Relaxed structures: SrCaAuBi

In SrCaAuBi, every Bi atom was replaced by P, As or Sb. Each began in the structure of SrCaAuBi, and the atoms and the lattice relaxed within its symmetry.

SrCaAuBi (F-43m), relaxed in r2SCAN (VASP):
{"group": "F-43m", "cell": {"a": 7.786}, "sites": [["Au", "4c", 0.25, 0.25, 0.25], ["Bi", "4d", 0.25, 0.25, 0.75], ["Ca", "4b", 0, 0, 0.5], ["Sr", "4a", 0, 0, 0]]}

SrCaAuBi (F-43m), relaxed in BEEF-vdW (VASP):
{"group": "F-43m", "cell": {"a": 7.912}, "sites": [["Au", "4c", 0.25, 0.25, 0.25], ["Bi", "4d", 0.25, 0.25, 0.75], ["Ca", "4b", 0, 0, 0.5], ["Sr", "4a", 0, 0, 0]]}

SrCaAuP (F-43m), relaxed in BEEF-vdW (VASP):
{"group": "F-43m", "cell": {"a": 7.423}, "sites": [["Au", "4c", 0.25, 0.25, 0.25], ["Ca", "4b", 0, 0, 0.5], ["P", "4d", 0.25, 0.25, 0.75], ["Sr", "4a", 0, 0, 0]]}

SrCaAuAs (F-43m), relaxed in PBEsol (VASP):
{"group": "F-43m", "cell": {"a": 7.343}, "sites": [["As", "4d", 0.25, 0.25, 0.75], ["Au", "4c", 0.25, 0.25, 0.25], ["Ca", "4b", 0, 0, 0.5], ["Sr", "4a", 0, 0, 0]]}

SrCaAuAs (F-43m), relaxed in BEEF-vdW (VASP):
{"group": "F-43m", "cell": {"a": 7.54}, "sites": [["As", "4d", 0.25, 0.25, 0.75], ["Au", "4c", 0.25, 0.25, 0.25], ["Ca", "4b", 0, 0, 0.5], ["Sr", "4a", 0, 0, 0]]}

SrCaAuAs (F-43m), relaxed in LDA (ABINIT):
{"group": "F-43m", "cell": {"a": 7.232}, "sites": [["As", "4d", 0.25, 0.25, 0.75], ["Au", "4c", 0.25, 0.25, 0.25], ["Ca", "4b", 0, 0, 0.5], ["Sr", "4a", 0, 0, 0]]}

SrCaAuSb (F-43m), relaxed in BEEF-vdW (VASP):
{"group": "F-43m", "cell": {"a": 7.803}, "sites": [["Au", "4c", 0.25, 0.25, 0.25], ["Ca", "4b", 0, 0, 0.5], ["Sb", "4d", 0.25, 0.25, 0.75], ["Sr", "4a", 0, 0, 0]]}

SrCaAuSb (F-43m), held on the lattice of SrCaAuBi, relaxed in r2SCAN (VASP):
{"group": "F-43m", "cell": {"a": 7.786}, "sites": [["Au", "4c", 0.25, 0.25, 0.25], ["Ca", "4b", 0, 0, 0.5], ["Sb", "4d", 0.25, 0.25, 0.75], ["Sr", "4a", 0, 0, 0]]}

SrCaAuSb (F-43m), held on the lattice of SrCaAuBi, relaxed in BEEF-vdW (VASP):
{"group": "F-43m", "cell": {"a": 7.912}, "sites": [["Au", "4c", 0.25, 0.25, 0.25], ["Ca", "4b", 0, 0, 0.5], ["Sb", "4d", 0.25, 0.25, 0.75], ["Sr", "4a", 0, 0, 0]]}
